Trigonal HgZn4Te5 from first principles

The starting structure is that of ZnTe (F-43m), with 1/5 of the Zn replaced by Hg in one ordered arrangement.

Method
VASP relaxed the cell in PBE, with PBE PAW potentials (Zn, Te, Hg), a 450 eV cutoff, Gaussian smearing of 0.02 eV. A copy was also relaxed with the machine-learned potential MACE-MPA-0+D3(BJ).

Computing times, on virtual CPUs of a shared server
Method | k-points | One run
PBE (VASP) | 6×6×6 | 2.9 min on 4 CPUs
MACE-MPA-0+D3(BJ) | n/a | under 1 s on 1 CPU
One run is the wall time to compute the 10-atom cell from scratch, at fixed geometry with those k-points, plus any analysis of its bands, orbitals and charges, which differs between methods.

Structure
The crystal is trigonal (R3m). Its primitive cell in POSCAR format:
HgZn4Te5
1.0
4.4352 0 0
-2.2176 -3.841 0
0 2.5606 -18.1481
Zn Te Hg
4 5 1
Direct
0.6977 0.3953 0.093
0.5027 0.0054 0.508
0.9009 0.8018 0.7027
0.2992 0.5985 0.8977
0.0467 0.0934 0.1401
0.4537 0.9074 0.3611
0.8517 0.7035 0.5552
0.2501 0.5002 0.7503
0.6484 0.2969 0.9453
0.0988 0.1977 0.2965

Zn has 4 Te at 2.67 to 2.70 Å; Hg has 4 Te at 2.82 to 2.84 Å.

Properties
Property | PBE | MACE-MPA-0+D3(BJ)
Formation energy (eV/atom) | −0.388 | −0.313
Bulk modulus (GPa) | n/a | 50

Stability
At 0 K, local-orbital PBE in the program CP2K finds it unstable, with imaginary vibration at the zone centre (down to 47i cm⁻¹).